Computed properties of LiMg3Hf4Co6 (Pm)

This crystal was modelled from Mg2Hf2Pt3 (R3m) by replacing 25% of the Mg by Cd in an ordered pattern, then replacing Pt by Co, then replacing Cd by Li.

The geometry is from r2SCAN (our DFT code, 500 eV cutoff) under symmetry constraints. Values from the hybrid HSE06 (our DFT code) and PBEsol (our DFT code) follow a separate relaxation.

Computing times, on virtual CPUs of a shared AMD EPYC server
Method | k-points | One run
r2SCAN (our DFT code) | 8×5×5 | 3 min on 2 CPUs
PBEsol (our DFT code) | 8×5×5 | 1.7 min on 2 CPUs
r2SCAN (our DFT code, second run) | 8×5×5 | 3.5 min on 4 CPUs
HISS (our DFT code) | 8×5×5 | 3.9 min on 12 CPUs
HSE06 (our DFT code) | 8×5×5 | 3.4 min on 12 CPUs
One run is the wall time to compute the 14-atom cell from scratch, at fixed geometry with those k-points, plus any analysis of its bands, orbitals and charges, which differs between methods.

The properties listed below are for a state with no moment on Co. HSE06 tends to make a metal's bands too wide and its moments too large, so a GGA is often nearer to measurement. The density of states is a broadened average over interpolated bands, and can be 20% or more from the value at the Fermi level itself. A review of the runs doubts the density of states, as the average over energy may be far from the value at the Fermi level itself, and can even change the other way.

The crystal is monoclinic (Pm). Its primitive cell in extended XYZ format, in Å:
14
Lattice="-4.2776 0 0 0 2.4637 -6.8887 0 -7.4067 -0.0055" pbc="T T T"
Li 0 -4.948 -6.856
Mg -2.139 -3.699 -0.013
Mg 0 -2.486 -3.296
Mg -2.139 -6.163 -3.341
Hf -2.139 -3.707 -5.023
Hf 0 0.001 -5.021
Hf 0 -5.009 -1.67
Hf -2.139 -1.176 -1.646
Co 0 -2.448 -0.697
Co -2.139 -6.187 -0.692
Co -2.139 1.251 -5.973
Co 0 -2.493 -5.962
Co 0 -4.943 -4.377
Co -2.139 -1.235 -4.33

At 0 K, the machine-learned potential PET-OMat-S finds no imaginary vibration in a supercell of 28 atoms. In r2SCAN it is unstable against its elements.

Formation energy (eV/atom): r2SCAN gives 0.101, HSE06 gives 0.236, PBEsol gives −0.016
Volume per atom (Å³): r2SCAN gives 15.59, HSE06 gives 15.50, PBEsol gives 15.38
Density of states within 0.4 eV of E_F (states/eV per atom): r2SCAN gives 0.77, HSE06 gives 0.51, PBEsol gives 0.80

It has no band gap in r2SCAN, and the states at the Fermi level are mainly Co d and Hf d. It has none in HISS or HSE06 either. VdW-DF2 in the program VASP disagrees on the formation energy, giving −0.181 eV/atom.